Relaxed structures: SrMo31

A second Sr atom was put on Mo sites at different distances from the first, in Sr-doped Mo. All runs used one cell of 32 atoms, in which the atoms and the lattice relaxed.

SrMo31 (Fm-3m), relaxed in r2SCAN:
{"group": "Fm-3m", "cell": {"a": 12.685}, "sites": [["Mo", "4b", 0, 0, 0.5], ["Mo", "8c", 0.25, 0.25, 0.25], ["Mo", "24d", 0, 0.25, 0.25], ["Mo", "24e", 0, 0, 0.254], ["Mo", "32f", 0.1238, 0.1238, 0.3762], ["Mo", "32f", 0.1297, 0.1297, 0.1297], ["Sr", "4a", 0, 0, 0]]}

SrMo31 (Fm-3m), relaxed in PBEsol:
{"group": "Fm-3m", "cell": {"a": 12.594}, "sites": [["Mo", "4b", 0, 0, 0.5], ["Mo", "8c", 0.25, 0.25, 0.25], ["Mo", "24d", 0, 0.25, 0.25], ["Mo", "24e", 0, 0, 0.2539], ["Mo", "32f", 0.124, 0.124, 0.376], ["Mo", "32f", 0.1292, 0.1292, 0.1292], ["Sr", "4a", 0, 0, 0]]}

SrMo31 (Fm-3m), relaxed in r2SCAN+D3(BJ)-ATM:
{"group": "Fm-3m", "cell": {"a": 12.652}, "sites": [["Mo", "4b", 0, 0, 0.5], ["Mo", "8c", 0.25, 0.25, 0.25], ["Mo", "24d", 0, 0.25, 0.25], ["Mo", "24e", 0, 0, 0.2539], ["Mo", "32f", 0.1238, 0.1238, 0.3762], ["Mo", "32f", 0.1295, 0.1295, 0.1295], ["Sr", "4a", 0, 0, 0]]}

SrMo15 (R-3m), close pair, relaxed in r2SCAN:
{"group": "R-3m", "cell": {"a": 9.062, "c": 22.01}, "sites": [["Mo", "6c", 0, 0, 0.0601], ["Mo", "6c", 0, 0, 0.1866], ["Mo", "6c", 0, 0, 0.3066], ["Mo", "18h", 0.0044, 0.5022, 0.5631], ["Mo", "18h", 0.0063, 0.5032, 0.6871], ["Mo", "18h", 0.012, 0.506, 0.9389], ["Mo", "18h", 0.0225, 0.5113, 0.8129], ["Sr", "6c", 0, 0, 0.4384]]}

SrMo15 (R-3m), close pair, relaxed in PBEsol:
{"group": "R-3m", "cell": {"a": 8.985, "c": 21.852}, "sites": [["Mo", "6c", 0, 0, 0.0604], ["Mo", "6c", 0, 0, 0.1868], ["Mo", "6c", 0, 0, 0.3072], ["Mo", "18h", 0.0037, 0.5019, 0.5631], ["Mo", "18h", 0.0056, 0.5028, 0.687], ["Mo", "18h", 0.0106, 0.5053, 0.9388], ["Mo", "18h", 0.0206, 0.5103, 0.8129], ["Sr", "6c", 0, 0, 0.4386]]}

SrMo15 (R-3m), close pair, relaxed in r2SCAN+D3(BJ)-ATM:
{"group": "R-3m", "cell": {"a": 9.035, "c": 21.952}, "sites": [["Mo", "6c", 0, 0, 0.1932], ["Mo", "6c", 0, 0, 0.3133], ["Mo", "6c", 0, 0, 0.4399], ["Mo", "18h", 0.0043, 0.5021, 0.0631], ["Mo", "18h", 0.0059, 0.503, 0.1871], ["Mo", "18h", 0.0115, 0.5057, 0.4389], ["Mo", "18h", 0.0218, 0.5109, 0.3129], ["Sr", "6c", 0, 0, 0.0615]]}

SrMo15 (Cmmm), middle pair, relaxed in r2SCAN:
{"group": "Cmmm", "cell": {"a": 9.069, "b": 12.812, "c": 4.491}, "sites": [["Mo", "2b", 0, 0.5, 0], ["Mo", "4f", 0.25, 0.25, 0.5], ["Mo", "4h", 0.2406, 0.5, 0.5], ["Mo", "4i", 0, 0.2542, 0], ["Mo", "4j", 0, 0.1378, 0.5], ["Mo", "4j", 0, 0.378, 0.5], ["Mo", "8p", 0.238, 0.3717, 0], ["Sr", "2a", 0, 0, 0]]}

SrMo15 (Cmmm), middle pair, relaxed in PBEsol:
{"group": "Cmmm", "cell": {"a": 8.987, "b": 12.706, "c": 4.457}, "sites": [["Mo", "2b", 0, 0.5, 0], ["Mo", "4f", 0.25, 0.25, 0.5], ["Mo", "4h", 0.2413, 0.5, 0.5], ["Mo", "4i", 0, 0.254, 0], ["Mo", "4j", 0, 0.136, 0.5], ["Mo", "4j", 0, 0.3774, 0.5], ["Mo", "8p", 0.2397, 0.372, 0], ["Sr", "2a", 0, 0, 0]]}

SrMo15 (Cmmm), middle pair, relaxed in r2SCAN+D3(BJ)-ATM:
{"group": "Cmmm", "cell": {"a": 9.039, "b": 12.771, "c": 4.48}, "sites": [["Mo", "2b", 0, 0.5, 0], ["Mo", "4f", 0.25, 0.25, 0.5], ["Mo", "4h", 0.241, 0.5, 0.5], ["Mo", "4i", 0, 0.2541, 0], ["Mo", "4j", 0, 0.1371, 0.5], ["Mo", "4j", 0, 0.3778, 0.5], ["Mo", "8p", 0.2386, 0.3718, 0], ["Sr", "2a", 0, 0, 0]]}

SrMo15 (R-3m), far pair, relaxed in r2SCAN:
{"group": "R-3m", "cell": {"a": 9.028, "c": 22.114}, "sites": [["Mo", "6c", 0, 0, 0.058], ["Mo", "6c", 0, 0, 0.317], ["Mo", "6c", 0, 0, 0.436], ["Mo", "18h", 0.0013, 0.5006, 0.0608], ["Mo", "18h", 0.0033, 0.5016, 0.313], ["Mo", "18h", 0.0074, 0.5037, 0.5656], ["Mo", "18h", 0.0136, 0.5068, 0.189], ["Sr", "6c", 0, 0, 0.1877]]}

SrMo15 (R-3m), far pair, relaxed in PBEsol:
{"group": "R-3m", "cell": {"a": 8.954, "c": 21.947}, "sites": [["Mo", "6c", 0, 0, 0.0584], ["Mo", "6c", 0, 0, 0.3165], ["Mo", "6c", 0, 0, 0.4362], ["Mo", "18h", 0.0017, 0.5008, 0.061], ["Mo", "18h", 0.0029, 0.5014, 0.313], ["Mo", "18h", 0.0061, 0.503, 0.5653], ["Mo", "18h", 0.012, 0.506, 0.1889], ["Sr", "6c", 0, 0, 0.1877]]}

SrMo15 (R-3m), far pair, relaxed in r2SCAN+D3(BJ)-ATM:
{"group": "R-3m", "cell": {"a": 9.002, "c": 22.051}, "sites": [["Mo", "6c", 0, 0, 0.0639], ["Mo", "6c", 0, 0, 0.1831], ["Mo", "6c", 0, 0, 0.4418], ["Mo", "18h", 0.0013, 0.5007, 0.5609], ["Mo", "18h", 0.0032, 0.5016, 0.813], ["Mo", "18h", 0.007, 0.5035, 0.0655], ["Mo", "18h", 0.0131, 0.5066, 0.689], ["Sr", "6c", 0, 0, 0.3123]]}
